TiSi3C4 (P-4m2)

The starting structure is that of SiC (F-43m), with 1/4 of the Si replaced by Ti in one ordered arrangement.

PBEsol: plane-wave DFT (Quantum ESPRESSO), gave the structure
HSE06: hybrid DFT (VASP), at the PBEsol geometry
MACE-MPA-0: machine-learned potential, relaxed for itself
rSCAN: meta-GGA DFT (VASP), at the PBEsol geometry

Computing times, on virtual CPUs of a shared server
Method | k-points | One run
PBEsol (Quantum ESPRESSO) | 8×8×3 | 2.6 min on 2 CPUs
rSCAN (VASP) | 8×8×3 | not given
HSE06 (VASP) | 4×4×2 | not given
MACE-MPA-0 | n/a | under 1 s on 1 CPU
One run is the wall time to compute the 8-atom cell from scratch, at fixed geometry with those k-points, plus any analysis of its bands, orbitals and charges, which differs between methods.

The formation energy's elemental references include diamond-cubic C.

data_TiSi3C4
_symmetry_space_group_name_H-M 'P-4m2'
_symmetry_Int_Tables_number 115
_cell_length_a 3.126
_cell_length_b 3.126
_cell_length_c 8.978
_cell_angle_alpha 90
_cell_angle_beta 90
_cell_angle_gamma 90
loop_
_atom_site_label
_atom_site_fract_x
_atom_site_fract_y
_atom_site_fract_z
C1 0 0.5 0.1408
C2 0.5 0 0.3803
Si1 0.5 0.5 0.2584
Si2 0 0 0.5
Ti1 0 0 0

Ti has 4 C at 2.01 Å; Si has 4 C at 1.89 to 1.91 Å.

At 0 K, MACE-MPA-0 finds no imaginary vibration in a supercell of 32 atoms.

Property | Method and value
Band gap (eV) | PBEsol gives 0.97, HSE06 gives 1.92, rSCAN gives 1.38
Formation energy (eV/atom) | PBEsol gives −0.152, MACE-MPA-0 gives −0.147
Volume per atom (Å³) | PBEsol gives 10.97, MACE-MPA-0 gives 11.22
Bulk modulus (GPa) | MACE-MPA-0 gives 181
Harmonic-mean electron mass (m_e) | PBEsol gives 0.370
Harmonic-mean hole mass (m_e) | PBEsol gives 0.65
Shear modulus (GPa) | MACE-MPA-0 gives 90

In PBEsol the gap is indirect; the valence edge is mainly C p; the conduction edge is mainly Si p and C p. The tight-binding model GFN1-xTB disagrees on the harmonic-mean hole mass, giving 1.22 m_e.